Relaxed structures from a DFT study of As on N's site in Si3N4 (P63/m)

They can include metastable forms and reference structures, such as a clean host or a free molecule. Learned potentials proposed many of the starting structures, and made any amorphous part.

A periodic cell (AsN95Si72, charge +3, atomic moments summing to 0.6 μB), relaxed in r2SCAN:
168
Lattice="0 13.1731 0 11.4083 6.5866 0 -3.8028 6.5866 -11.6244" pbc="T T T"
As -3.339 7.474 -10.959
N 1 11.01 -10.901
N 3.79 10.973 -10.901
Si 5.388 11.609 -10.9
Si -2.215 11.672 -10.9
Si 2.416 12.014 -10.903
N 5.179 13.346 -10.894
N -2.404 13.388 -10.902
N 1.386 15.125 -10.904
Si -0.196 15.815 -10.903
Si 6.537 16.373 -10.881
N 5.013 17.409 -10.898
N 0.059 17.529 -10.899
N -2.741 17.575 -10.906
N 7.552 17.687 -10.897
Si 1.625 18.246 -10.899
Si -1.306 18.537 -10.905
Si 6.245 18.818 -10.895
N 1.409 19.962 -10.9
N 5.181 21.772 -10.897
Si 3.582 22.437 -10.898
N -0.012 8.788 -9.473
Si 0.197 10.52 -9.451
N -1.417 11.163 -9.459
N 6.244 11.202 -9.451
N 2.398 12.959 -9.451
N -1.01 15.344 -9.451
N 3.788 15.355 -9.45
N 6.534 15.369 -9.48
N 2.48 17.822 -9.457
N -1.366 19.528 -9.458
Si 1.396 20.911 -9.451
Si 7.833 23.673 -9.451
N 2.778 8.765 -9.444
Si -2.418 14.336 -9.445
Si 5.11 14.263 -9.428
Si 2.188 14.669 -9.447
Si 4.005 17.052 -9.388
N 6.124 19.619 -9.415
Si 6.002 21.355 -9.427
N 7.612 21.964 -9.449
Si -1.54 8.074 -9.332
Si -1.373 5.401 -7.964
N -2.454 8.541 -7.968
Si 3.582 9.269 -7.983
N 1.001 10.999 -8.003
N 3.797 10.981 -8
Si 5.398 11.63 -7.988
Si -2.222 11.659 -7.995
Si 2.413 12.011 -7.997
N -2.397 13.379 -8.001
N 5.224 13.363 -7.985
N 1.376 15.143 -8.002
Si -0.208 15.841 -7.995
Si 7.388 15.871 -7.981
N 0.022 17.562 -8.005
N 4.839 17.563 -7.982
N 7.585 17.577 -8.027
Si 1.61 18.253 -7.989
Si 6.21 18.629 -7.976
N 1.4 19.972 -8
N 5.176 21.77 -7.974
N 8.629 24.171 -7.996
N -0.011 8.778 -6.556
N -1.391 11.195 -6.551
N 2.392 12.961 -6.552
Si 2.211 14.682 -6.554
N -1.406 6.378 -6.539
Si 1.38 7.745 -6.537
Si -1.596 8.1 -6.504
N 2.779 8.764 -6.536
Si 0.197 10.498 -6.545
Si 7.817 10.494 -6.539
N 6.236 11.201 -6.538
Si 5.184 14.322 -6.53
N -1.019 15.352 -6.545
N 3.803 15.361 -6.547
N 6.579 15.353 -6.549
Si 4.011 17.076 -6.521
N 2.435 17.796 -6.54
N 6.181 19.563 -6.533
Si 8.989 20.915 -6.542
Si 6.013 21.293 -6.53
N 7.609 21.954 -6.543
N 0.003 4.392 -5.08
Si 1.593 5.072 -5.085
Si -1.38 5.427 -5.083
N 1.406 6.794 -5.088
N 5.18 8.56 -5.079
Si 3.594 9.259 -5.085
N 1.014 10.994 -5.1
N 3.807 10.975 -5.086
N 8.632 10.989 -5.09
Si 5.4 11.649 -5.086
Si 2.422 12.006 -5.106
N 5.215 13.375 -5.083
N 1.367 15.139 -5.113
N 8.968 15.141 -5.076
Si -0.215 15.85 -5.091
Si 7.386 15.853 -5.086
N 4.818 17.58 -5.079
N 7.6 17.566 -5.097
Si 9.193 18.239 -5.092
Si 6.219 18.604 -5.083
N 9.023 19.965 -5.091
Si 2.214 14.678 -3.688
N -1.018 2.179 -3.621
N 2.416 4.611 -3.627
N 6.194 6.378 -3.632
Si 1.384 7.742 -3.636
Si 6.018 8.1 -3.637
N 0.001 8.779 -3.637
N 2.788 8.759 -3.63
N 7.612 8.774 -3.626
Si 0.207 10.495 -3.649
Si 7.823 10.487 -3.649
N 6.249 11.209 -3.63
N 2.4 12.957 -3.649
N 9.989 12.972 -3.634
Si 5.184 14.328 -3.636
Si 9.815 14.702 -3.631
N 3.795 15.364 -3.627
N 6.577 15.354 -3.634
Si 4.003 17.084 -3.632
N 10.032 17.783 -3.642
Si 8.992 20.91 -3.643
Si -0.198 2.694 -2.193
Si 1.586 5.073 -2.181
Si 6.217 5.427 -2.187
N 1.404 6.791 -2.176
N 5.189 8.554 -2.18
Si 3.603 9.247 -2.184
N 1.023 10.998 -2.192
N 3.831 10.967 -2.175
N 8.652 10.968 -2.184
Si 5.417 11.66 -2.185
Si 2.438 11.977 -2.227
Si 10.018 12.039 -2.189
N 5.209 13.38 -2.175
N 1.364 15.124 -2.224
N 8.976 15.182 -2.192
Si 7.384 15.858 -2.188
N 4.804 17.587 -2.175
N 7.6 17.569 -2.179
Si 9.201 18.216 -2.19
N 9.036 19.952 -2.185
N -0.014 4.4 -2.144
Si 2.28 14.647 -0.863
Si 7.812 10.466 -0.78
N 9.93 13.03 -0.752
Si 4.002 3.931 -0.726
N 2.389 4.576 -0.717
N 6.206 6.373 -0.732
Si 8.919 7.667 -0.736
Si 1.385 7.751 -0.734
Si 6 8.084 -0.735
N 0.006 8.792 -0.731
N 2.794 8.756 -0.729
N 7.606 8.768 -0.722
N 10.389 8.753 -0.654
Si 0.228 10.5 -0.735
N 6.287 11.233 -0.714
N 2.465 12.927 -0.738
Si 5.204 14.322 -0.726
Si 9.805 14.766 -0.742
N 3.799 15.373 -0.711
N 6.583 15.351 -0.728
N 10.046 17.788 -0.728

A periodic cell (AsN47Si36, charge -2), relaxed in r2SCAN:
84
Lattice="3.8028 -6.5866 5.8122 -7.6055 0 5.8122 -3.8028 -6.5866 -5.8122" pbc="T T T"
N -2.789 -8.672 -2.186
N -6.168 -6.36 -2.175
N -2.494 -4.67 -2.063
N -1.212 -10.715 -0.771
N -8.689 -6.879 -0.827
Si -3.555 -9.239 -0.725
N -5.157 -8.524 -0.719
N -1.372 -6.783 -0.685
Si -6.256 -5.418 -0.705
Si -1.598 -5.066 -0.684
N -4.87 -4.363 -0.672
N -1.38 -1.985 -0.711
N -7.568 -8.771 0.747
N -2.8 -8.714 0.749
Si -5.995 -8.08 0.739
Si -8.927 -7.664 0.745
Si -1.363 -7.748 0.743
N -6.192 -6.356 0.749
N -3.796 -2.18 0.733
Si -2.208 -1.48 0.728
N 0.031 -8.747 0.761
N -2.439 -4.614 0.776
Si -4.028 -3.904 0.761
Si -0.058 -10.507 0.931
Si -9.406 -4.951 2.117
Si -2.43 -11.963 2.205
Si -5.415 -11.648 2.155
N -3.835 -10.958 2.183
Si -3.588 -9.244 2.195
N -5.161 -8.516 2.199
N -1.392 -6.787 2.199
N -8.857 -6.733 2.234
Si -6.309 -5.4 2.199
Si 1.394 -5.396 2.203
Si -1.579 -5.064 2.201
N -4.86 -4.402 2.198
N 0.003 -4.359 2.206
N -7.675 -4.345 2.192
Si -7.404 -2.653 2.199
Si 0.247 -2.638 2.179
N -1.344 -1.929 2.165
N -1.148 -10.834 2.301
N -6.248 -11.179 3.568
N -7.577 -8.75 3.639
Si -6.007 -8.073 3.649
Si -8.942 -7.691 3.643
Si -1.379 -7.736 3.647
N -2.44 -4.651 3.639
Si -4.011 -3.937 3.629
N -6.553 -2.17 3.641
N -3.737 -2.246 3.564
Si -2.177 -1.5 3.632
Si -5.104 -1.207 3.588
Si -7.848 -10.451 3.665
Si -0.22 -10.469 3.69
N -2.801 -8.735 3.662
N 0.015 -8.748 3.677
Si 1.601 -8.062 3.661
N -6.184 -6.347 3.658
N 1.402 -6.338 3.66
Si -5.424 -11.792 4.997
N -3.861 -10.974 5.099
Si -3.615 -9.26 5.106
N -5.177 -8.52 5.114
N -1.414 -6.783 5.094
Si -6.228 -5.402 5.104
Si 1.384 -5.334 5.087
Si -1.606 -5.063 5.091
N -7.61 -4.366 5.113
N -4.82 -4.388 5.091
N -0.046 -4.357 5.095
Si -7.37 -2.646 5.102
As -7.188 -12.605 6.106
N -2.788 -8.753 6.547
Si -1.383 -7.739 6.532
N 1.388 -6.325 6.548
N -2.454 -4.626 6.523
Si -4.019 -3.879 6.548
N -6.497 -2.214 6.545
Si -6.006 -8.071 6.575
N -6.189 -6.342 6.559
N -5.135 -8.445 8.028
N -1.394 -6.794 7.976
N -4.825 -4.373 7.992

A periodic cell (AsN47Si36, charge -1, atomic moments summing to 0.5 μB), relaxed in r2SCAN:
84
Lattice="3.8028 -6.5866 5.8122 -7.6055 0 5.8122 -3.8028 -6.5866 -5.8122" pbc="T T T"
N -2.765 -8.728 -2.183
N -6.12 -6.372 -2.212
N -2.418 -4.594 -2.123
N -8.687 -6.878 -0.889
N -1.175 -10.834 -0.785
Si -3.585 -9.251 -0.74
N -5.168 -8.548 -0.744
N -1.425 -6.765 -0.701
Si -6.186 -5.437 -0.743
Si -1.575 -5.046 -0.695
N -4.801 -4.391 -0.725
N -1.326 -1.945 -0.739
Si -0.35 -10.332 0.718
N -7.588 -8.769 0.715
N -2.81 -8.731 0.729
N -0.051 -8.639 0.75
Si -6.01 -8.105 0.715
Si -8.968 -7.653 0.718
N -6.141 -6.375 0.714
As -10.577 -5.648 0.72
Si -3.99 -3.902 0.72
N -3.766 -2.188 0.687
Si -2.174 -1.494 0.708
Si -1.442 -7.667 0.752
N -2.4 -4.589 0.752
N -1.321 -1.95 2.147
Si -2.432 -11.985 2.173
N -3.838 -10.984 2.156
N -1.171 -10.81 2.229
Si -3.598 -9.27 2.179
N -5.176 -8.56 2.174
N -1.442 -6.755 2.206
Si -6.2 -5.446 2.173
Si 1.412 -5.411 2.172
Si -1.566 -5.038 2.197
N -7.578 -4.383 2.185
N -4.805 -4.413 2.163
N 0.025 -4.378 2.191
Si -7.385 -2.669 2.168
Si 0.266 -2.661 2.161
N -8.685 -6.861 2.324
Si -9.107 -5.179 2.329
N -3.729 -2.246 3.523
Si -5.093 -1.213 3.545
N -6.238 -11.267 3.553
Si -7.804 -10.514 3.642
Si -0.208 -10.466 3.621
N 0.019 -8.751 3.637
N -2.8 -8.741 3.634
Si -5.988 -8.112 3.637
Si 1.613 -8.09 3.629
Si -1.384 -7.736 3.625
N -6.125 -6.381 3.642
N 1.433 -6.364 3.624
N -2.417 -4.621 3.63
Si -3.989 -3.929 3.609
N -6.55 -2.171 3.608
Si -2.167 -1.516 3.601
N -7.543 -8.826 3.707
Si -8.906 -7.786 3.701
Si -5.3 -11.788 4.917
N -3.775 -10.98 5.053
Si -3.592 -9.266 5.083
N -5.177 -8.574 5.104
N -1.402 -6.791 5.068
Si -6.191 -5.421 5.079
Si 1.354 -5.397 5.067
Si -1.605 -5.071 5.074
N -7.583 -4.388 5.075
N -4.808 -4.385 5.064
N -0.034 -4.378 5.083
Si -7.343 -2.67 5.079
N -2.766 -8.776 6.524
Si -6.03 -8.091 6.539
Si -1.359 -7.758 6.495
N -6.152 -6.357 6.535
N 1.411 -6.351 6.523
N -2.455 -4.635 6.501
Si -4.015 -3.875 6.525
N -6.503 -2.243 6.524
N -1.379 -6.817 7.926
Si -1.609 -5.099 7.925
N -5.173 -8.557 7.981
N -4.806 -4.388 7.981

A periodic cell (AsN47Si36, charge +1, atomic moments summing to 0.6 μB), relaxed in r2SCAN:
84
Lattice="3.8028 -6.5866 5.8122 -7.6055 0 5.8122 -3.8028 -6.5866 -5.8122" pbc="T T T"
N -2.779 -8.757 -2.179
N -6.175 -6.398 -2.176
N -2.431 -4.579 -2.095
N -1.202 -10.89 -0.802
Si -3.585 -9.308 -0.755
N -8.927 -6.839 -0.779
N -5.129 -8.541 -0.715
N -1.485 -6.737 -0.732
Si -6.17 -5.442 -0.729
Si -1.596 -5.007 -0.664
N -4.793 -4.414 -0.71
N -1.37 -1.964 -0.739
Si -0.861 -10.099 0.724
N -2.626 -8.93 0.73
N -7.575 -8.782 0.723
N -0.08 -8.592 0.733
Si -5.992 -8.104 0.723
Si -8.942 -7.732 0.722
Si -1.432 -7.573 0.744
N -6.173 -6.38 0.728
Si -4.001 -3.898 0.734
N -3.794 -2.19 0.706
Si -2.202 -1.517 0.717
N -2.411 -4.563 0.77
Si -2.486 -12.046 2.195
N -3.867 -11.012 2.153
Si -3.596 -9.314 2.203
N -5.144 -8.547 2.168
N -8.935 -6.829 2.223
N -1.499 -6.728 2.214
Si -6.173 -5.44 2.183
Si 1.388 -5.415 2.17
Si -1.589 -5.001 2.213
N -7.543 -4.388 2.229
N -4.798 -4.409 2.177
N 0.013 -4.37 2.188
Si -7.394 -2.666 2.177
Si 0.233 -2.653 2.167
N -1.357 -1.965 2.168
N -1.205 -10.886 2.25
Si -9.067 -5.124 2.408
N -6.265 -11.248 3.523
Si -7.835 -10.498 3.618
Si -0.229 -10.479 3.637
N -2.804 -8.753 3.632
N -0.017 -8.767 3.607
Si -5.997 -8.11 3.631
Si 1.584 -8.115 3.623
Si -1.404 -7.734 3.629
N -6.174 -6.386 3.638
N 1.402 -6.391 3.607
N -2.43 -4.58 3.646
Si -4.01 -3.904 3.628
N -6.586 -2.16 3.62
N -3.77 -2.205 3.604
Si -2.181 -1.531 3.63
Si -5.157 -1.193 3.589
N -7.585 -8.79 3.668
Si -8.974 -7.763 3.666
Si -5.268 -11.727 4.84
N -3.745 -10.982 5.02
Si -3.591 -9.261 5.085
N -5.195 -8.591 5.096
N -1.422 -6.8 5.076
Si 1.317 -5.459 5.055
Si -6.218 -5.415 5.079
Si -1.632 -5.084 5.071
N -7.599 -4.373 5.101
N -4.84 -4.377 5.067
N -0.051 -4.416 5.087
Si -7.381 -2.651 5.081
As -6.507 -11.217 6.528
N -2.786 -8.777 6.532
Si -6.032 -8.08 6.534
Si -1.379 -7.762 6.514
N -6.175 -6.357 6.53
N 1.41 -6.377 6.531
N -2.478 -4.645 6.491
Si -4.031 -3.9 6.521
N -6.567 -2.135 6.53
Si -1.645 -5.108 7.903
N -5.199 -8.584 7.974
N -1.399 -6.818 7.958
N -4.836 -4.382 7.972

A periodic cell (AsN47Si36, charge +4), relaxed in HSE06:
84
Lattice="3.8028 -6.5866 5.8122 -7.6055 0 5.8122 -3.8028 -6.5866 -5.8122" pbc="T T T"
N -2.732 -8.795 -2.176
N -6.171 -6.387 -2.165
N -2.403 -4.575 -2.207
Si -3.586 -9.281 -0.772
N -1.467 -6.719 -0.756
N -4.779 -4.409 -0.76
N -5.109 -8.523 -0.706
N -9.037 -6.78 -0.709
Si -6.156 -5.438 -0.715
Si -1.576 -4.986 -0.713
N -1.355 -1.975 -0.736
N -0.944 -11.088 -0.61
As 0.189 -12.297 0.706
Si -1.051 -9.942 0.723
N -2.561 -8.937 0.732
N -7.557 -8.781 0.745
N -0.026 -8.648 0.712
Si -5.977 -8.096 0.73
Si -8.93 -7.78 0.722
Si -1.328 -7.512 0.73
N -6.17 -6.377 0.727
N -2.4 -4.551 0.731
Si -4.002 -3.896 0.723
N -3.798 -2.191 0.712
Si -2.199 -1.584 0.724
N -0.949 -11.089 2.051
N -7.553 -4.37 2.14
Si -2.508 -12.106 2.193
Si -5.393 -11.656 2.153
N -3.786 -10.975 2.192
Si -3.59 -9.271 2.234
N -5.124 -8.529 2.174
N -9.047 -6.779 2.161
N -1.462 -6.717 2.207
Si -6.154 -5.433 2.175
Si 1.405 -5.424 2.173
Si -1.583 -4.982 2.2
N -4.79 -4.394 2.18
N 0.031 -4.383 2.187
Si 0.25 -2.682 2.165
Si -7.369 -2.635 2.167
N -1.33 -1.958 2.181
Si -9.054 -5.074 2.292
N -6.202 -11.191 3.639
Si -7.771 -10.476 3.626
Si -0.173 -10.471 3.621
N -2.741 -8.779 3.637
N -0.004 -8.772 3.573
Si -5.985 -8.085 3.636
Si 1.611 -8.13 3.615
Si -8.983 -7.732 3.647
Si -1.369 -7.708 3.635
N -6.192 -6.372 3.628
N 1.435 -6.401 3.616
Si -4.001 -3.887 3.644
N -6.576 -2.153 3.621
Si -2.174 -1.534 3.639
Si -5.17 -1.161 3.609
N -7.593 -8.764 3.661
N -2.402 -4.546 3.651
N -3.778 -2.169 3.654
Si -5.257 -11.666 4.975
N -3.749 -10.96 5.11
Si -3.563 -9.225 5.1
N -5.178 -8.592 5.086
N -1.371 -6.769 5.081
Si 1.289 -5.525 5.066
Si -6.2 -5.414 5.081
Si -1.599 -5.053 5.084
N -7.583 -4.376 5.062
N -4.806 -4.393 5.093
N 0.022 -4.392 5.1
Si -7.364 -2.668 5.075
N -2.765 -8.728 6.536
Si -5.98 -8.08 6.53
Si -1.355 -7.724 6.532
N -6.185 -6.367 6.533
N 1.391 -6.422 6.538
N -2.41 -4.6 6.539
Si -3.999 -3.913 6.544
N -6.542 -2.182 6.53
N -5.187 -8.604 7.968
N -1.362 -6.775 7.992
N -4.791 -4.408 8.021

A periodic cell (AsN47Si36, charge +3, net moment 1 μB), relaxed in HSE06:
84
Lattice="3.8028 -6.5866 5.8122 -7.6055 0 5.8122 -3.8028 -6.5866 -5.8122" pbc="T T T"
N -2.74 -8.792 -2.18
N -6.177 -6.4 -2.165
N -2.44 -4.591 -2.176
Si -3.584 -9.297 -0.771
N -1.465 -6.733 -0.754
N -5.11 -8.535 -0.709
N -8.944 -6.831 -0.735
Si -6.191 -5.447 -0.714
Si -1.594 -4.998 -0.709
N -4.813 -4.411 -0.737
N -1.36 -1.982 -0.73
N -0.99 -11.029 -0.638
Si -1.058 -9.975 0.746
N -2.578 -8.94 0.73
N -7.543 -8.817 0.74
N -0.038 -8.665 0.721
Si -5.974 -8.108 0.729
Si -8.903 -7.806 0.717
Si -1.342 -7.536 0.73
N -6.186 -6.391 0.731
N -2.418 -4.576 0.74
Si -4.019 -3.912 0.731
N -3.8 -2.206 0.717
Si -2.204 -1.57 0.728
N -1.058 -10.992 2.137
Si -2.484 -12.088 2.198
N -3.809 -10.997 2.186
Si -3.594 -9.297 2.232
N -5.124 -8.536 2.176
N -8.989 -6.809 2.161
N -1.466 -6.733 2.207
Si -6.199 -5.442 2.178
Si 1.399 -5.432 2.18
Si -1.588 -4.999 2.2
N -7.604 -4.39 2.151
N -4.817 -4.412 2.185
N 0.023 -4.39 2.187
Si -7.39 -2.661 2.171
Si 0.248 -2.686 2.164
N -1.335 -1.971 2.179
Si -9.136 -5.087 2.282
N -6.224 -11.22 3.601
Si -7.79 -10.487 3.633
Si -0.218 -10.472 3.631
N -2.764 -8.784 3.643
N -0.009 -8.771 3.597
Si -5.99 -8.096 3.636
Si 1.601 -8.131 3.626
Si -8.974 -7.746 3.645
Si -1.383 -7.725 3.637
N -6.204 -6.382 3.634
N 1.439 -6.401 3.626
N -2.41 -4.577 3.649
Si -4.008 -3.918 3.641
N -6.581 -2.171 3.619
N -3.771 -2.206 3.636
Si -2.177 -1.542 3.635
Si -5.158 -1.197 3.597
N -7.589 -8.778 3.656
Si -5.31 -11.702 4.962
N -3.789 -10.981 5.102
Si -3.583 -9.253 5.101
N -5.19 -8.597 5.092
N -1.39 -6.791 5.082
Si 1.327 -5.511 5.08
Si -6.216 -5.426 5.085
Si -1.596 -5.075 5.079
N -7.597 -4.385 5.072
N -4.816 -4.412 5.091
N 0.017 -4.408 5.094
Si -7.371 -2.676 5.077
As -7.149 -12.282 6.466
N -2.779 -8.757 6.539
Si -6 -8.093 6.536
Si -1.367 -7.749 6.528
N -6.195 -6.377 6.539
N 1.394 -6.418 6.545
N -2.418 -4.634 6.526
Si -3.999 -3.941 6.541
N -6.536 -2.188 6.528
N -5.2 -8.607 7.975
N -1.377 -6.804 7.984
Si -1.6 -5.097 7.952
N -4.803 -4.413 8.013

A periodic cell (AsN47Si36, charge +2), relaxed in HSE06:
84
Lattice="3.8028 -6.5866 5.8122 -7.6055 0 5.8122 -3.8028 -6.5866 -5.8122" pbc="T T T"
N -2.737 -8.775 -2.185
N -6.162 -6.401 -2.17
N -2.457 -4.582 -2.128
Si -3.574 -9.294 -0.775
N -8.837 -6.869 -0.775
N -1.452 -6.73 -0.754
N -5.102 -8.533 -0.711
Si -6.219 -5.447 -0.716
Si -1.594 -4.994 -0.697
N -4.835 -4.406 -0.719
N -1.353 -1.973 -0.728
N -1.019 -10.976 -0.648
N -2.588 -8.922 0.729
N -7.528 -8.827 0.738
N -0.04 -8.662 0.732
Si -5.969 -8.105 0.729
Si -8.881 -7.793 0.701
Si -1.345 -7.537 0.728
N -6.186 -6.389 0.734
Si -4.025 -3.916 0.738
N -3.791 -2.21 0.713
Si -2.197 -1.554 0.729
Si -1.065 -9.975 0.764
N -2.422 -4.581 0.753
Si -2.479 -12.068 2.204
N -3.826 -11 2.173
N -1.138 -10.91 2.195
Si -3.591 -9.303 2.233
N -5.118 -8.53 2.177
N -8.937 -6.808 2.158
N -1.46 -6.732 2.207
Si -6.229 -5.438 2.182
Si 1.402 -5.425 2.185
Si -1.582 -5 2.202
N -7.625 -4.387 2.171
N -4.829 -4.421 2.188
N 0.027 -4.383 2.188
Si -7.389 -2.67 2.176
Si 0.26 -2.674 2.157
N -1.325 -1.969 2.173
Si -9.193 -5.067 2.289
N -6.239 -11.24 3.566
Si -7.79 -10.487 3.638
Si -0.238 -10.464 3.647
N -2.778 -8.771 3.648
N -0.007 -8.761 3.61
Si -5.986 -8.094 3.638
Si 1.601 -8.124 3.633
Si -8.957 -7.738 3.631
Si -1.389 -7.728 3.638
N -6.202 -6.381 3.64
N 1.446 -6.391 3.633
N -2.409 -4.595 3.65
Si -4.005 -3.934 3.635
N -6.568 -2.171 3.617
N -3.747 -2.234 3.608
Si -2.167 -1.541 3.631
Si -5.126 -1.212 3.589
N -7.579 -8.779 3.658
Si -5.35 -11.747 4.946
N -3.814 -10.991 5.082
Si -3.592 -9.273 5.102
N -5.191 -8.591 5.098
N -1.391 -6.796 5.082
Si 1.35 -5.491 5.088
Si -6.219 -5.423 5.088
Si -1.59 -5.081 5.078
N -7.595 -4.376 5.087
N -4.815 -4.415 5.089
N 0.017 -4.407 5.089
Si -7.361 -2.665 5.077
As -6.987 -12.184 6.495
N -2.78 -8.768 6.537
Si -6.003 -8.093 6.541
Si -1.366 -7.761 6.523
N -6.194 -6.373 6.544
N -2.425 -4.65 6.515
Si -3.997 -3.941 6.539
N -6.522 -2.179 6.523
N 1.402 -6.404 6.55
Si -1.607 -5.111 7.942
N -5.197 -8.596 7.981
N -1.369 -6.819 7.972
N -4.807 -4.404 8.01

A periodic cell (AsN47Si36, charge +1, net moment 1 μB), relaxed in HSE06:
84
Lattice="3.8028 -6.5866 5.8122 -7.6055 0 5.8122 -3.8028 -6.5866 -5.8122" pbc="T T T"
N -2.755 -8.752 -2.184
N -6.168 -6.403 -2.171
N -2.438 -4.599 -2.116
N -1.204 -10.876 -0.792
Si -3.565 -9.305 -0.764
N -8.844 -6.85 -0.774
N -5.107 -8.538 -0.713
N -1.437 -6.751 -0.729
Si -6.205 -5.445 -0.719
Si -1.588 -5.017 -0.686
N -4.816 -4.411 -0.713
N -1.35 -1.968 -0.731
Si -0.951 -10.083 0.73
N -2.592 -8.941 0.732
N -7.545 -8.81 0.729
N -0.031 -8.678 0.735
Si -5.973 -8.11 0.727
Si -8.9 -7.752 0.722
Si -1.363 -7.593 0.74
N -6.171 -6.39 0.731
Si -4.009 -3.914 0.736
N -3.781 -2.204 0.712
Si -2.189 -1.529 0.723
N -2.415 -4.592 0.761
Si -2.494 -12.06 2.204
N -3.854 -11.008 2.17
Si -3.578 -9.314 2.218
N -5.118 -8.541 2.171
N -8.855 -6.834 2.218
N -1.452 -6.749 2.207
Si -6.21 -5.445 2.184
Si 1.395 -5.428 2.174
Si -1.58 -5.017 2.206
N -7.589 -4.391 2.196
N -4.818 -4.417 2.181
N 0.022 -4.378 2.189
Si -7.38 -2.677 2.182
Si 0.256 -2.662 2.163
N -1.335 -1.967 2.171
N -1.212 -10.872 2.251
Si -9.147 -5.105 2.307
N -6.256 -11.252 3.562
Si -7.819 -10.499 3.626
Si -0.227 -10.481 3.645
N -2.785 -8.761 3.646
N 0 -8.774 3.617
Si -5.979 -8.11 3.635
Si 1.602 -8.126 3.629
Si -1.384 -7.741 3.638
N -6.174 -6.39 3.641
N 1.416 -6.4 3.615
N -2.427 -4.613 3.643
Si -4.009 -3.926 3.629
N -6.563 -2.171 3.624
N -3.749 -2.229 3.606
Si -2.166 -1.539 3.632
Si -5.126 -1.2 3.601
N -7.564 -8.8 3.669
Si -8.94 -7.761 3.656
Si -5.341 -11.718 4.953
N -3.789 -10.986 5.065
Si -3.583 -9.272 5.099
N -5.179 -8.593 5.099
N -1.399 -6.806 5.083
Si 1.311 -5.471 5.059
Si -6.216 -5.429 5.085
Si -1.622 -5.091 5.08
N -7.592 -4.38 5.096
N -4.825 -4.403 5.078
N -0.04 -4.412 5.088
Si -7.358 -2.661 5.085
As -6.895 -11.956 6.539
N -2.772 -8.775 6.54
Si -6.002 -8.106 6.54
Si -1.362 -7.765 6.526
N -6.187 -6.381 6.537
N 1.4 -6.383 6.536
N -2.457 -4.662 6.512
Si -4.014 -3.923 6.529
N -6.528 -2.164 6.531
Si -1.631 -5.114 7.94
N -5.183 -8.593 7.983
N -1.374 -6.822 7.972
N -4.822 -4.4 7.983

A periodic cell (AsN47Si36), relaxed in HSE06:
84
Lattice="3.8028 -6.5866 5.8122 -7.6055 0 5.8122 -3.8028 -6.5866 -5.8122" pbc="T T T"
N -2.778 -8.731 -2.18
N -6.165 -6.39 -2.186
N -2.437 -4.617 -2.112
N -1.235 -10.835 -0.804
N -8.798 -6.873 -0.798
Si -3.58 -9.276 -0.74
N -5.151 -8.549 -0.731
N -1.417 -6.768 -0.717
Si -6.2 -5.446 -0.726
Si -1.588 -5.043 -0.681
N -4.811 -4.412 -0.709
N -1.35 -1.955 -0.729
Si -0.578 -10.278 0.728
N -7.558 -8.813 0.724
N -2.757 -8.79 0.732
N -0.042 -8.677 0.744
Si -5.986 -8.115 0.725
Si -8.904 -7.742 0.726
Si -1.422 -7.659 0.745
N -6.165 -6.39 0.727
Si -4.002 -3.913 0.735
N -3.78 -2.201 0.707
Si -2.192 -1.505 0.721
N -2.415 -4.603 0.762
Si -2.486 -12.016 2.196
N -3.87 -10.993 2.166
Si -3.591 -9.287 2.193
N -5.16 -8.557 2.183
N -8.798 -6.861 2.248
N -1.435 -6.762 2.204
Si -6.206 -5.452 2.184
Si 1.387 -5.421 2.178
Si -1.578 -5.038 2.204
N -7.58 -4.394 2.205
N -4.816 -4.422 2.175
N 0.015 -4.372 2.189
Si -7.387 -2.677 2.182
Si 0.247 -2.651 2.17
N -1.343 -1.958 2.163
N -1.235 -10.824 2.264
Si -9.121 -5.145 2.328
N -6.264 -11.277 3.565
Si -7.83 -10.514 3.633
Si -0.229 -10.484 3.641
N 0.004 -8.774 3.632
N -2.806 -8.741 3.643
Si -5.994 -8.119 3.641
Si 1.597 -8.11 3.634
Si -1.388 -7.745 3.633
N -6.165 -6.391 3.646
N 1.41 -6.383 3.624
N -2.434 -4.631 3.638
Si -4.007 -3.934 3.623
N -6.568 -2.17 3.625
N -3.752 -2.242 3.575
Si -2.18 -1.529 3.621
Si -5.121 -1.212 3.589
N -7.564 -8.821 3.687
Si -8.934 -7.781 3.675
Si -5.319 -11.749 4.939
N -3.781 -10.986 5.057
Si -3.592 -9.269 5.092
N -5.187 -8.59 5.108
N -1.403 -6.806 5.081
Si -6.219 -5.428 5.086
Si 1.311 -5.428 5.066
Si -1.624 -5.09 5.079
N -7.597 -4.379 5.099
N -4.83 -4.398 5.072
N -0.059 -4.394 5.089
Si -7.364 -2.658 5.088
As -6.799 -11.934 6.534
N -2.777 -8.778 6.539
Si -6.02 -8.097 6.545
Si -1.365 -7.766 6.52
N -6.177 -6.371 6.54
N 1.399 -6.362 6.535
N -2.472 -4.673 6.51
Si -4.021 -3.921 6.528
N -6.533 -2.157 6.533
Si -1.635 -5.112 7.937
N -5.185 -8.579 7.988
N -1.38 -6.825 7.964
N -4.828 -4.398 7.98
